Ba2HfTaO6 (P4/mmm)

The starting structure is that of BaTaO3 (Pm-3m), with 1/2 of the Ta replaced by Hf in one ordered arrangement.

We optimised the atoms and lattice with plane-wave PBE in VASP, keeping the symmetry. For comparison we relaxed it with the machine-learned potential MACE-MPA-0.

Computing times, on virtual CPUs of a shared server
Method | k-points | One run
PBE (VASP) | 7×7×4 | 2.1 min on 1 CPU
r2SCAN (VASP) | 7×7×4 | 3.3 min on 2 CPUs
MACE-MPA-0 | n/a | under 1 s on 1 CPU
One run is the wall time to compute the 10-atom cell from scratch, at fixed geometry with those k-points, plus any analysis of its bands, orbitals and charges, which differs between methods.

The density of states is a broadened average over interpolated bands, and can be 20% or more from the value at the Fermi level itself.

The crystal is tetragonal, P4/mmm (No. 123), with a = 4.155 Å, c = 8.320 Å. Its sites are O 2f (0, 1/2, 0), 2h (1/2, 1/2, 0.246), 2e (0, 1/2, 1/2); Ba 2g (0, 0, 0.249); Hf 1d (1/2, 1/2, 1/2); Ta 1c (1/2, 1/2, 0).

Method | Formation energy (eV/atom) | Bulk modulus (GPa) | Density of states within 0.4 eV of E_F (states/eV per atom) | Shear modulus (GPa)
PBE | −3.138 | 168 | 0.19 | 92
MACE-MPA-0 | −3.250 | 156 | n/a | 80

At 0 K, PBE finds no imaginary vibration at the zone centre.